Relaxed structures: Zr2FeIr2CoAl2

A uniaxial stress strained Zr2FeIr2CoAl2 along [001]. Positive strain is tensile. The atoms and the rest of the lattice relaxed, so that the only stress is the imposed one.

Zr2FeIr2CoAl2 (P-4m2), spin-polarized, relaxed in r2SCAN:
{"group": "P-4m2", "cell": {"a": 4.388, "c": 6.21}, "sites": [["Al", "2g", 0, 0.5, 0.75], ["Co", "1c", 0.5, 0.5, 0.5], ["Fe", "1a", 0, 0, 0], ["Ir", "1b", 0.5, 0.5, 0], ["Ir", "1d", 0, 0, 0.5], ["Zr", "2g", 0, 0.5, 0.2498]]}

Zr2FeIr2CoAl2 (P-4m2), +0.5% uniaxial strain along [001], spin-polarized, relaxed in PBEsol:
{"group": "P-4m2", "cell": {"a": 4.346, "c": 6.204}, "sites": [["Al", "2g", 0, 0.5, 0.7504], ["Co", "1c", 0.5, 0.5, 0.5], ["Fe", "1a", 0, 0, 0], ["Ir", "1b", 0.5, 0.5, 0], ["Ir", "1d", 0, 0, 0.5], ["Zr", "2g", 0, 0.5, 0.2496]]}

Zr2FeIr2CoAl2 (P-4m2), +0.5% uniaxial strain along [001], spin-polarized, relaxed in r2SCAN:
{"group": "P-4m2", "cell": {"a": 4.381, "c": 6.242}, "sites": [["Al", "2g", 0, 0.5, 0.7501], ["Co", "1c", 0.5, 0.5, 0.5], ["Fe", "1a", 0, 0, 0], ["Ir", "1b", 0.5, 0.5, 0], ["Ir", "1d", 0, 0, 0.5], ["Zr", "2g", 0, 0.5, 0.2497]]}

Zr2FeIr2CoAl2 (P-4m2), +1% uniaxial strain along [001], spin-polarized, relaxed in PBEsol:
{"group": "P-4m2", "cell": {"a": 4.338, "c": 6.234}, "sites": [["Al", "2g", 0, 0.5, 0.7505], ["Co", "1c", 0.5, 0.5, 0.5], ["Fe", "1a", 0, 0, 0], ["Ir", "1b", 0.5, 0.5, 0], ["Ir", "1d", 0, 0, 0.5], ["Zr", "2g", 0, 0.5, 0.2496]]}

Zr2FeIr2CoAl2 (P-4m2), +1% uniaxial strain along [001], spin-polarized, relaxed in r2SCAN:
{"group": "P-4m2", "cell": {"a": 4.374, "c": 6.273}, "sites": [["Al", "2g", 0, 0.5, 0.7502], ["Co", "1c", 0.5, 0.5, 0.5], ["Fe", "1a", 0, 0, 0], ["Ir", "1b", 0.5, 0.5, 0], ["Ir", "1d", 0, 0, 0.5], ["Zr", "2g", 0, 0.5, 0.2496]]}

Zr2FeIr2CoAl2 (P-4m2), +1.5% uniaxial strain along [001], spin-polarized, relaxed in PBEsol:
{"group": "P-4m2", "cell": {"a": 4.33, "c": 6.265}, "sites": [["Al", "2g", 0, 0.5, 0.7506], ["Co", "1c", 0.5, 0.5, 0.5], ["Fe", "1a", 0, 0, 0], ["Ir", "1b", 0.5, 0.5, 0], ["Ir", "1d", 0, 0, 0.5], ["Zr", "2g", 0, 0.5, 0.2495]]}

Zr2FeIr2CoAl2 (P-4m2), +1.5% uniaxial strain along [001], spin-polarized, relaxed in r2SCAN (doubtful):
{"group": "P-4m2", "cell": {"a": 4.368, "c": 6.304}, "sites": [["Al", "2g", 0, 0.5, 0.7511], ["Co", "1c", 0.5, 0.5, 0.5], ["Fe", "1a", 0, 0, 0], ["Ir", "1b", 0.5, 0.5, 0], ["Ir", "1d", 0, 0, 0.5], ["Zr", "2g", 0, 0.5, 0.2493]]}

Zr2FeIr2CoAl2 (P-4m2), +1.5% uniaxial strain along [001], other dimensions held, spin-polarized, relaxed in PBEsol:
{"group": "P-4m2", "cell": {"a": 4.354, "c": 6.265}, "sites": [["Al", "2g", 0, 0.5, 0.7505], ["Co", "1c", 0.5, 0.5, 0.5], ["Fe", "1a", 0, 0, 0], ["Ir", "1b", 0.5, 0.5, 0], ["Ir", "1d", 0, 0, 0.5], ["Zr", "2g", 0, 0.5, 0.2495]]}

Zr2FeIr2CoAl2 (P-4m2), +1.5% uniaxial strain along [001], other dimensions held, spin-polarized, relaxed in r2SCAN (doubtful):
{"group": "P-4m2", "cell": {"a": 4.388, "c": 6.304}, "sites": [["Al", "2g", 0, 0.5, 0.751], ["Co", "1c", 0.5, 0.5, 0.5], ["Fe", "1a", 0, 0, 0], ["Ir", "1b", 0.5, 0.5, 0], ["Ir", "1d", 0, 0, 0.5], ["Zr", "2g", 0, 0.5, 0.2491]]}
